Relaxed structures: Ca3SiO

A uniaxial stress strained Ca3SiO along [100]. Positive strain is tensile. The atoms and the rest of the lattice relaxed, so that the only stress is the imposed one.

Ca3SiO (Imma), relaxed in MS-B86bl (VASP):
{"group": "Imma", "cell": {"a": 6.732, "b": 9.525, "c": 6.766}, "sites": [["Ca", "4e", 0, 0.25, 0.0475], ["Ca", "8g", 0.25, 0.0243, 0.75], ["O", "4a", 0, 0, 0], ["Si", "4e", 0, 0.25, 0.5017]]}

Ca3SiO (Imma), -2% uniaxial strain along [100], relaxed in HSE06 (VASP):
{"group": "Imma", "cell": {"a": 6.521, "b": 9.442, "c": 6.704}, "sites": [["Ca", "4e", 0, 0.25, 0.961], ["Ca", "8g", 0.25, 0.0198, 0.25], ["O", "4a", 0, 0, 0], ["Si", "4e", 0, 0.25, 0.5001]]}

Ca3SiO (Imma), -2% uniaxial strain along [100], relaxed in PBEsol (VASP):
{"group": "Imma", "cell": {"a": 6.46, "b": 9.352, "c": 6.643}, "sites": [["Ca", "4e", 0, 0.25, 0.9625], ["Ca", "8g", 0.25, 0.019, 0.25], ["O", "4a", 0, 0, 0], ["Si", "4e", 0, 0.25, 0.5003]]}

Ca3SiO (Imma), -2% uniaxial strain along [100], relaxed in r2SCAN (VASP):
{"group": "Imma", "cell": {"a": 6.517, "b": 9.436, "c": 6.705}, "sites": [["Ca", "4e", 0, 0.25, 0.9605], ["Ca", "8g", 0.25, 0.0201, 0.25], ["O", "4a", 0, 0, 0], ["Si", "4e", 0, 0.25, 0.5001]]}

Ca3SiO (Imma), -2% uniaxial strain along [100], relaxed in MS-B86bl (VASP):
{"group": "Imma", "cell": {"a": 6.596, "b": 9.555, "c": 6.789}, "sites": [["Ca", "4e", 0, 0.25, 0.9535], ["Ca", "8g", 0.25, 0.0238, 0.25], ["O", "4a", 0, 0, 0], ["Si", "4e", 0, 0.25, 0.4995]]}

Ca3SiO (Imma), -2% uniaxial strain along [100], relaxed in LDA (SIESTA):
{"group": "Imma", "cell": {"a": 6.38, "b": 9.236, "c": 6.551}, "sites": [["Ca", "4e", 0, 0.25, 0.9753], ["Ca", "8g", 0.25, 0.0124, 0.25], ["O", "4a", 0, 0, 0], ["Si", "4e", 0, 0.25, 0.5007]]}

Ca3SiO (Imma), -1% uniaxial strain along [100], relaxed in HSE06 (VASP):
{"group": "Imma", "cell": {"a": 6.587, "b": 9.427, "c": 6.69}, "sites": [["Ca", "4e", 0, 0.25, 0.9619], ["Ca", "8g", 0.25, 0.0193, 0.25], ["O", "4a", 0, 0, 0], ["Si", "4e", 0, 0.25, 0.4996]]}

Ca3SiO (Imma), -1% uniaxial strain along [100], relaxed in PBEsol (VASP):
{"group": "Imma", "cell": {"a": 6.526, "b": 9.338, "c": 6.628}, "sites": [["Ca", "4e", 0, 0.25, 0.9632], ["Ca", "8g", 0.25, 0.0187, 0.25], ["O", "4a", 0, 0, 0], ["Si", "4e", 0, 0.25, 0.4998]]}

Ca3SiO (Imma), -1% uniaxial strain along [100], relaxed in r2SCAN (VASP):
{"group": "Imma", "cell": {"a": 6.584, "b": 9.422, "c": 6.69}, "sites": [["Ca", "4e", 0, 0.25, 0.9613], ["Ca", "8g", 0.25, 0.0197, 0.25], ["O", "4a", 0, 0, 0], ["Si", "4e", 0, 0.25, 0.4996]]}

Ca3SiO (Imma), -1% uniaxial strain along [100], relaxed in MS-B86bl (VASP):
{"group": "Imma", "cell": {"a": 6.664, "b": 9.541, "c": 6.777}, "sites": [["Ca", "4e", 0, 0.25, 0.9527], ["Ca", "8g", 0.25, 0.0243, 0.25], ["O", "4a", 0, 0, 0], ["Si", "4e", 0, 0.25, 0.4989]]}

Ca3SiO (Imma), -1% uniaxial strain along [100], relaxed in LDA (SIESTA):
{"group": "Imma", "cell": {"a": 6.446, "b": 9.223, "c": 6.535}, "sites": [["Ca", "4e", 0, 0.25, 0.9768], ["Ca", "8g", 0.25, 0.0117, 0.25], ["O", "4a", 0, 0, 0], ["Si", "4e", 0, 0.25, 0.5003]]}

Ca3SiO (Imma), +1% uniaxial strain along [100], relaxed in HSE06 (VASP):
{"group": "Imma", "cell": {"a": 6.72, "b": 9.398, "c": 6.666}, "sites": [["Ca", "4e", 0, 0.25, 0.9633], ["Ca", "8g", 0.25, 0.0187, 0.25], ["O", "4a", 0, 0, 0], ["Si", "4e", 0, 0.25, 0.4987]]}

Ca3SiO (Imma), +1% uniaxial strain along [100], relaxed in PBEsol (VASP):
{"group": "Imma", "cell": {"a": 6.658, "b": 9.306, "c": 6.602}, "sites": [["Ca", "4e", 0, 0.25, 0.9647], ["Ca", "8g", 0.25, 0.018, 0.25], ["O", "4a", 0, 0, 0], ["Si", "4e", 0, 0.25, 0.4987]]}

Ca3SiO (Imma), +1% uniaxial strain along [100], relaxed in r2SCAN (VASP):
{"group": "Imma", "cell": {"a": 6.717, "b": 9.395, "c": 6.662}, "sites": [["Ca", "4e", 0, 0.25, 0.9627], ["Ca", "8g", 0.25, 0.019, 0.25], ["O", "4a", 0, 0, 0], ["Si", "4e", 0, 0.25, 0.4986]]}

Ca3SiO (Imma), +1% uniaxial strain along [100], relaxed in LDA (SIESTA):
{"group": "Imma", "cell": {"a": 6.576, "b": 9.194, "c": 6.506}, "sites": [["Ca", "4e", 0, 0.25, 0.9788], ["Ca", "8g", 0.25, 0.0107, 0.25], ["O", "4a", 0, 0, 0], ["Si", "4e", 0, 0.25, 0.4995]]}

Ca3SiO (Imma), +2% uniaxial strain along [100], relaxed in HSE06 (VASP):
{"group": "Imma", "cell": {"a": 6.787, "b": 9.384, "c": 6.654}, "sites": [["Ca", "4e", 0, 0.25, 0.9639], ["Ca", "8g", 0.25, 0.0184, 0.25], ["O", "4a", 0, 0, 0], ["Si", "4e", 0, 0.25, 0.4983]]}

Ca3SiO (Imma), +2% uniaxial strain along [100], relaxed in PBEsol (VASP):
{"group": "Imma", "cell": {"a": 6.724, "b": 9.291, "c": 6.59}, "sites": [["Ca", "4e", 0, 0.25, 0.9651], ["Ca", "8g", 0.25, 0.0178, 0.25], ["O", "4a", 0, 0, 0], ["Si", "4e", 0, 0.25, 0.4982]]}

Ca3SiO (Imma), +2% uniaxial strain along [100], relaxed in r2SCAN (VASP):
{"group": "Imma", "cell": {"a": 6.783, "b": 9.382, "c": 6.65}, "sites": [["Ca", "4e", 0, 0.25, 0.9632], ["Ca", "8g", 0.25, 0.0188, 0.25], ["O", "4a", 0, 0, 0], ["Si", "4e", 0, 0.25, 0.4981]]}

Ca3SiO (Imma), +2% uniaxial strain along [100], relaxed in MS-B86bl (VASP):
{"group": "Imma", "cell": {"a": 6.866, "b": 9.495, "c": 6.749}, "sites": [["Ca", "4e", 0, 0.25, 0.9521], ["Ca", "8g", 0.25, 0.0246, 0.25], ["O", "4a", 0, 0, 0], ["Si", "4e", 0, 0.25, 0.497]]}

Ca3SiO (Imma), +2% uniaxial strain along [100], relaxed in LDA (SIESTA):
{"group": "Imma", "cell": {"a": 6.641, "b": 9.18, "c": 6.492}, "sites": [["Ca", "4e", 0, 0.25, 0.9801], ["Ca", "8g", 0.25, 0.0101, 0.25], ["O", "4a", 0, 0, 0], ["Si", "4e", 0, 0.25, 0.4992]]}

Ca3SiO (Imma), +2% uniaxial strain along [100], other dimensions held, relaxed in HSE06 (VASP):
{"group": "Imma", "cell": {"a": 6.787, "b": 9.413, "c": 6.678}, "sites": [["Ca", "4e", 0, 0.25, 0.9629], ["Ca", "8g", 0.25, 0.0189, 0.25], ["O", "4a", 0, 0, 0], ["Si", "4e", 0, 0.25, 0.4983]]}

Ca3SiO (Imma), +2% uniaxial strain along [100], other dimensions held, relaxed in PBEsol (VASP):
{"group": "Imma", "cell": {"a": 6.724, "b": 9.322, "c": 6.614}, "sites": [["Ca", "4e", 0, 0.25, 0.964], ["Ca", "8g", 0.25, 0.0184, 0.25], ["O", "4a", 0, 0, 0], ["Si", "4e", 0, 0.25, 0.4983]]}

Ca3SiO (Imma), +2% uniaxial strain along [100], other dimensions held, relaxed in r2SCAN (VASP):
{"group": "Imma", "cell": {"a": 6.783, "b": 9.408, "c": 6.676}, "sites": [["Ca", "4e", 0, 0.25, 0.9617], ["Ca", "8g", 0.25, 0.0195, 0.25], ["O", "4a", 0, 0, 0], ["Si", "4e", 0, 0.25, 0.4982]]}

Ca3SiO (Imma), +2% uniaxial strain along [100], other dimensions held, relaxed in MS-B86bl (VASP):
{"group": "Imma", "cell": {"a": 6.866, "b": 9.524, "c": 6.765}, "sites": [["Ca", "4e", 0, 0.25, 0.9519], ["Ca", "8g", 0.25, 0.0246, 0.25], ["O", "4a", 0, 0, 0], ["Si", "4e", 0, 0.25, 0.4972]]}

Ca3SiO (Imma), +2% uniaxial strain along [100], other dimensions held, relaxed in LDA (SIESTA):
{"group": "Imma", "cell": {"a": 6.641, "b": 9.207, "c": 6.52}, "sites": [["Ca", "4e", 0, 0.25, 0.9797], ["Ca", "8g", 0.25, 0.0102, 0.25], ["O", "4a", 0, 0, 0], ["Si", "4e", 0, 0.25, 0.4993]]}
